Relaxed structures: InBiS

In InBiS, every In atom was replaced by Al, Ga or Tl. Each began in the structure of InBiS, and the atoms and the lattice relaxed within its symmetry.

InBiS (C2/m), relaxed in r2SCAN+D3(BJ) (VASP):
{"group": "C2/m", "cell": {"a": 12.466, "b": 4.082, "c": 7.848, "beta": 115.21}, "sites": [["Bi", "4i", 0.1514, 0, 0.4429], ["In", "4i", 0.1719, 0, 0.0945], ["S", "4i", 0.1128, 0.5, 0.8748]]}

InBiS (C2/m), relaxed in rev-vdW-DF2 (VASP):
{"group": "C2/m", "cell": {"a": 12.634, "b": 4.12, "c": 7.723, "beta": 117.7}, "sites": [["Bi", "4i", 0.15, 0, 0.4435], ["In", "4i", 0.1651, 0, 0.0821], ["S", "4i", 0.1111, 0.5, 0.8522]]}

AlBiS (C2/m), relaxed in rev-vdW-DF2 (VASP):
{"group": "C2/m", "cell": {"a": 12.252, "b": 3.906, "c": 7.336, "beta": 112.3}, "sites": [["Al", "4i", 0.1866, 0, 0.1011], ["Bi", "4i", 0.1486, 0, 0.443], ["S", "4i", 0.1236, 0.5, 0.9015]]}

GaBiS (C2/m), relaxed in rev-vdW-DF2 (VASP):
{"group": "C2/m", "cell": {"a": 12.021, "b": 3.922, "c": 7.433, "beta": 112.5}, "sites": [["Bi", "4i", 0.1469, 0, 0.4403], ["Ga", "4i", 0.1801, 0, 0.0997], ["S", "4i", 0.1183, 0.5, 0.8911]]}

TlBiS (C2/m), relaxed in rev-vdW-DF2 (VASP):
{"group": "C2/m", "cell": {"a": 11.832, "b": 3.626, "c": 7.932, "beta": 96.83}, "sites": [["Bi", "4i", 0.1359, 0, 0.5813], ["S", "4i", 0.1096, 0.5, 0.8407], ["Tl", "4i", 0.1271, 0, 0.1437]]}

AlBiS (C2/m), held on the lattice of InBiS, relaxed in r2SCAN+D3(BJ) (VASP):
{"group": "C2/m", "cell": {"a": 12.472, "b": 4.089, "c": 7.838, "beta": 115.43}, "sites": [["Al", "4i", 0.1948, 0, 0.1014], ["Bi", "4i", 0.1529, 0, 0.4178], ["S", "4i", 0.1283, 0.5, 0.9236]]}

AlBiS (C2/m), held on the lattice of InBiS, relaxed in rev-vdW-DF2 (VASP):
{"group": "C2/m", "cell": {"a": 12.617, "b": 4.128, "c": 7.721, "beta": 117.75}, "sites": [["Al", "4i", 0.1914, 0, 0.0966], ["Bi", "4i", 0.1505, 0, 0.4182], ["S", "4i", 0.1261, 0.5, 0.9082]]}
